Relaxed structures: Ge3N4

Films of Ge3N4 with (0001) faces were cut to different thicknesses. Each has the bulk's composition, and bare surfaces. The in-plane lattice was held at the bulk's, and all atoms relaxed.

The (0001) surface of Ge3N4 (P63/m), 4.6 Å film, relaxed in PBEsol (VASP):
21
Lattice="8.0507 0 0 -4.0254 6.9721 0 0 0 16.0824" pbc="T T F"
N 4.025 2.324 6.124
N -0.906 2.399 6.408
N 2.401 4.989 6.408
N -1.495 6.557 6.408
Ge 2.537 1.299 6.628
Ge 5.657 1.547 6.628
Ge 3.882 4.126 6.628
N 5.281 0.388 8.041
N 1.721 2.205 8.041
Ge -0.099 2.797 8.041
N 5.074 4.38 8.041
N 0 4.648 8.041
Ge 1.653 5.488 8.041
Ge -1.554 5.659 8.041
Ge 2.537 1.299 9.454
Ge 5.657 1.547 9.454
Ge 3.882 4.126 9.454
N -0.906 2.399 9.675
N 2.401 4.989 9.675
N -1.495 6.557 9.675
N 4.025 2.324 9.958

The (0001) surface of Ge3N4 (P63/m), 6.2 Å film, relaxed in PBEsol (VASP):
28
Lattice="8.0507 0 0 -4.0254 6.9721 0 0 0 17.6235" pbc="T T F"
N 4.025 2.324 6.186
N -1.085 2.504 6.393
N 2.4 4.78 6.393
N -1.314 6.66 6.393
Ge 2.531 1.376 6.727
Ge 5.594 1.503 6.727
Ge 3.952 4.092 6.727
Ge -0.161 2.817 7.915
Ge 1.666 5.424 7.915
Ge -1.505 5.703 7.915
N 5.494 0.291 8.071
N 1.53 2.069 8.071
N 0 4.648 8.115
N 5.052 4.612 8.071
N 4.025 2.324 9.508
N -1.026 2.36 9.552
N 2.495 4.904 9.552
N -1.469 6.681 9.552
Ge 5.53 1.269 9.709
Ge 2.359 1.548 9.709
Ge 4.187 4.155 9.709
Ge 0.073 2.88 10.896
Ge -1.568 5.469 10.896
Ge 1.495 5.596 10.896
N 5.339 0.312 11.23
N 1.626 2.192 11.23
N 5.111 4.468 11.23
N 0 4.648 11.438

The (0001) surface of Ge3N4 (P63/m), 7.7 Å film, relaxed in PBEsol (VASP):
35
Lattice="8.0507 0 0 -4.0254 6.9721 0 0 0 19.1645" pbc="T T F"
N 4.025 2.324 6.16
N -1.064 2.448 6.408
N 2.437 4.827 6.408
N -1.373 6.669 6.408
Ge 2.506 1.395 6.676
Ge 5.59 1.472 6.676
Ge 3.981 4.105 6.676
N 5.39 0.259 8.029
N 1.555 2.174 8.029
Ge -0.198 2.825 7.967
N 5.131 4.539 8.029
N 0 4.648 8.027
Ge 1.678 5.388 7.967
Ge -1.48 5.731 7.967
Ge 5.544 1.252 9.582
Ge 2.338 1.545 9.582
N -0.96 2.244 9.582
N 4.025 2.324 9.582
Ge 4.195 4.175 9.582
N 2.562 5.019 9.582
N -1.602 6.681 9.582
N 5.39 0.259 11.136
N 1.555 2.174 11.136
N 5.131 4.539 11.136
N 0 4.648 11.137
Ge -0.198 2.825 11.198
Ge 1.678 5.388 11.198
Ge -1.48 5.731 11.198
Ge 2.506 1.395 12.488
Ge 5.59 1.472 12.488
Ge 3.981 4.105 12.488
N -1.064 2.448 12.756
N 2.437 4.827 12.756
N -1.373 6.669 12.756
N 4.025 2.324 13.004
